Relaxed structures: GeSe

In a sheet of GeSe, every Ge atom was replaced by Cd or Sn. Each began in the structure of GeSe, and the atoms and the in-plane lattice relaxed within its symmetry.

A sheet of CdSe, unstable to distortion according to a learned potential, relaxed in PBE (GPAW):
4
Lattice="3.9372 0 0 0 3.9372 0 0 0 15.823" pbc="T T F"
Se 0.984 1.73 6.28
Cd 2.953 3.698 6.773
Cd 0.984 1.73 9.05
Se 2.953 3.698 9.543

A sheet of SnSe, held on the lattice of GeSe, relaxed in PBE (GPAW) (doubtful):
4
Lattice="3.9765 0 0 0 4.2633 0 0 0 15.7645" pbc="T T F"
Sn 2.982 3.992 6.247
Se 0.994 1.885 6.79
Se 2.982 4.017 8.975
Sn 0.994 1.861 9.518
